Relaxed structures: InCl3

In InCl3, a fraction x of the Cl atoms was replaced by Br. Every composition used one cell of 8 atoms with 6 of these sites, and the atoms and the lattice relaxed.

InCl3 (C2/m), relaxed in rVV10 (our DFT code):
{"group": "C2/m", "cell": {"a": 6.501, "b": 11.238, "c": 6.251, "beta": 109.9}, "sites": [["Cl", "4i", 0.2305, 0, 0.2521], ["Cl", "8j", 0.2454, 0.1738, 0.753], ["In", "4g", 0, 0.1664, 0]]}

InCl3 (C2/m), relaxed in r2SCAN+D3(BJ) (our DFT code):
{"group": "C2/m", "cell": {"a": 6.43, "b": 11.122, "c": 6.315, "beta": 109.43}, "sites": [["Cl", "4i", 0.2248, 0, 0.2441], ["Cl", "8j", 0.2457, 0.1759, 0.7596], ["In", "4g", 0, 0.1664, 0]]}

InCl3 (C2/m), relaxed in r2SCAN+D4 (our DFT code):
{"group": "C2/m", "cell": {"a": 6.442, "b": 11.142, "c": 6.35, "beta": 109.32}, "sites": [["Cl", "4i", 0.2233, 0, 0.2425], ["Cl", "8j", 0.2457, 0.1763, 0.7609], ["In", "4g", 0, 0.1664, 0]]}

InCl3 (C2/m), relaxed in optB88-vdW (SIESTA):
{"group": "C2/m", "cell": {"a": 6.43, "b": 11.132, "c": 6.157, "beta": 110.1}, "sites": [["Cl", "4i", 0.2396, 0, 0.2576], ["Cl", "8j", 0.2467, 0.1705, 0.7477], ["In", "4g", 0, 0.1664, 0]]}

InBrCl2 (P1), relaxed in HSE06+D3 (VASP):
8
Lattice="3.2343 -5.6826 -0.0725 3.314 5.7286 0.0449 -2.1507 0.0447 6.3076" pbc="T T T"
In 3.23 -3.771 -0.049
In 3.286 3.837 0.026
Cl 4.417 -2.012 1.365
Cl 4.456 2.062 1.427
Br 0.98 -0.017 1.582
Cl -0.082 -1.976 4.848
Br -0.013 2.081 4.751
Cl 3.468 0.113 4.862

InBrCl2 (P1), relaxed in rVV10 (our DFT code):
8
Lattice="3.2451 -5.7085 -0.0731 3.341 5.7638 0.0411 -2.1685 0.0428 6.0569" pbc="T T T"
In 3.241 -3.785 -0.045
In 3.303 3.867 0.023
Cl 4.409 -1.96 1.392
Cl 4.459 2.035 1.453
Br 1.043 -0.023 1.61
Br 0.014 2.044 4.483
Cl -0.071 -1.953 4.563
Cl 3.442 0.125 4.563

InBrCl2 (P1), relaxed in r2SCAN+D3(BJ) (our DFT code):
8
Lattice="3.2155 -5.651 -0.072 3.2994 5.6995 0.0402 -2.1445 0.0425 6.1396" pbc="T T T"
In 3.211 -3.749 -0.046
In 3.269 3.82 0.021
Cl 4.38 -1.973 1.368
Cl 4.422 2.033 1.429
Br 1.003 -0.019 1.583
Br -0.004 2.044 4.584
Cl -0.078 -1.95 4.673
Cl 3.423 0.115 4.681

InBrCl2 (P1), relaxed in r2SCAN+D4 (our DFT code):
8
Lattice="3.2219 -5.6616 -0.0719 3.3046 5.7093 0.0411 -2.1472 0.0429 6.1811" pbc="T T T"
In 3.218 -3.757 -0.047
In 3.275 3.826 0.022
Cl 4.392 -1.984 1.369
Cl 4.432 2.041 1.43
Br 0.998 -0.018 1.585
Br -0.007 2.054 4.622
Cl -0.078 -1.957 4.715
Cl 3.434 0.115 4.725

InBr2Cl (C2), relaxed in r2SCAN+D4 (our DFT code):
{"group": "C2", "cell": {"a": 6.604, "b": 11.622, "c": 6.612, "beta": 107.94}, "sites": [["Br", "4c", 0.2282, 0.0006, 0.2488], ["Br", "4c", 0.2494, 0.6758, 0.2492], ["Cl", "4c", 0.2462, 0.3218, 0.2242], ["In", "2a", 0, 0.1687, 0], ["In", "2a", 0, 0.8351, 0]]}

InBr2Cl (C2), relaxed in optB88-vdW (SIESTA):
{"group": "C2", "cell": {"a": 6.593, "b": 11.606, "c": 6.422, "beta": 108.47}, "sites": [["Br", "4c", 0.243, 0.0002, 0.2625], ["Br", "4c", 0.2475, 0.6705, 0.2606], ["Cl", "4c", 0.2467, 0.3267, 0.24], ["In", "2a", 0, 0.1694, 0], ["In", "2a", 0, 0.8358, 0]]}

In2Br5Cl (P1), relaxed in rVV10 (our DFT code):
8
Lattice="3.4166 -5.9081 0.0103 3.3335 5.8602 -0.0065 -2.1888 0.0067 6.2224" pbc="T T T"
In 3.396 -3.932 0.012
In 3.334 3.912 0.012
Cl 4.593 -2.133 1.474
Br 1.014 0.014 1.618
Br 4.513 2.009 1.588
Br 3.492 -0.049 4.643
Br 0.066 -1.993 4.682
Br 0.025 2.001 4.653

In2Br5Cl (P1), relaxed in r2SCAN+D3(BJ) (our DFT code):
8
Lattice="3.3776 -5.8426 0.0059 3.3008 5.7982 -0.0036 -2.1669 0.0096 6.3027" pbc="T T T"
In 3.362 -3.89 0.011
In 3.301 3.869 0.012
Cl 4.557 -2.132 1.439
Br 0.975 0.011 1.586
Br 4.485 2.019 1.563
Br 0.046 -1.997 4.787
Br 3.479 -0.038 4.76
Br 0.008 2.009 4.759

In2Br5Cl (P1), relaxed in r2SCAN+D4 (our DFT code):
8
Lattice="3.3848 -5.8554 0.0056 3.3072 5.8106 -0.0003 -2.1684 0.0118 6.3424" pbc="T T T"
In 3.369 -3.899 0.011
In 3.308 3.877 0.014
Cl 4.57 -2.143 1.44
Br 0.969 0.011 1.587
Br 4.497 2.03 1.568
Br 0.047 -2.005 4.826
Br 3.495 -0.035 4.803
Br 0.008 2.021 4.799

InBr3 (C2/m), relaxed in rVV10 (our DFT code):
{"group": "C2/m", "cell": {"a": 6.822, "b": 11.806, "c": 6.659, "beta": 109.47}, "sites": [["Br", "4i", 0.2372, 0, 0.2549], ["Br", "8j", 0.2474, 0.1711, 0.7497], ["In", "4g", 0, 0.1666, 0]]}

InBr3 (C2/m), relaxed in r2SCAN+D4 (our DFT code):
{"group": "C2/m", "cell": {"a": 6.767, "b": 11.709, "c": 6.764, "beta": 108.96}, "sites": [["Br", "4i", 0.2282, 0, 0.2445], ["Br", "8j", 0.2473, 0.1742, 0.7586], ["In", "4g", 0, 0.1666, 0]]}

InBr3 (C2/m), relaxed in optB88-vdW (SIESTA):
{"group": "C2/m", "cell": {"a": 6.748, "b": 11.686, "c": 6.586, "beta": 109.46}, "sites": [["Br", "4i", 0.2435, 0, 0.2576], ["Br", "8j", 0.2483, 0.1688, 0.7457], ["In", "4g", 0, 0.1668, 0]]}
